Rb6Cl2IBr3 (C2)

Rb6Cl2IBr3 was modelled from Cs3ClBr2 (Immm) by replacing Cs by Rb, then replacing 25% of the Br by I in an ordered pattern.

Method
r2SCAN: meta-GGA DFT, gave the structure
HSE06: hybrid DFT, at the r2SCAN geometry
PBEsol: plane-wave DFT, relaxed for itself

Computing times, on virtual CPUs of a shared AMD EPYC server
Method | k-points | One run
r2SCAN | 4×3×4 | 2 min on 1 CPU
PBEsol | 4×3×4 | 66 s on 1 CPU
HSE06 | 2×2×2 | 54 s on 1 CPU
DD-RSH-CAM | 2×2×2 | 84 s on 1 CPU
One run is the wall time to compute the 12-atom cell from scratch, at fixed geometry with those k-points, plus any analysis of its bands, orbitals and charges, which differs between methods. One run of DD-RSH-CAM leaves out the run for its permittivity.

Spin-orbit coupling is left out of the properties listed below, though the crystal holds I. The formation energy's elemental references include the Br2 molecule and the I2 molecule.

Structure
Monoclinic, C2 (No. 5), with a = 8.472 Å, b = 14.658 Å, c = 8.467 Å, β = 109.8°
Cl 2a (0, 0.7523, 0), 2b (0, 0.2495, 1/2)
I 2b (0, 0.9195, 1/2)
Br 2a (0, 0.4181, 0), 2b (0, 0.5819, 1/2), 2a (0, 0.0788, 0)
Rb 4c (0.242, 0.2444, 0.246), 4c (0.242, 0.5965, 0.244), 4c (0.241, 0.4090, 0.756)

Stability
At 0 K, r2SCAN finds no imaginary vibration at the zone centre. Its r2SCAN energy of mixing from Rb3ClBr2 and Rb3ClI2 in the Immm structure is +4 meV/atom.

Properties
Band gap (eV): r2SCAN gives 4.69, HSE06 gives 5.18, PBEsol gives 4.07
Formation energy (eV/atom): r2SCAN gives −2.082, PBEsol gives −1.859
Volume per atom (Å³): r2SCAN gives 41.22, PBEsol gives 39.75
Mean static permittivity: r2SCAN gives 5.2, PBEsol gives 5.8
Bulk modulus (GPa): PBEsol gives 14

In r2SCAN the gap is direct in this ordered cell; the valence edge is mainly I p and Br p. The hybrid DD-RSH-CAM in a DFT program disagrees on the band gap, giving 7.29 eV.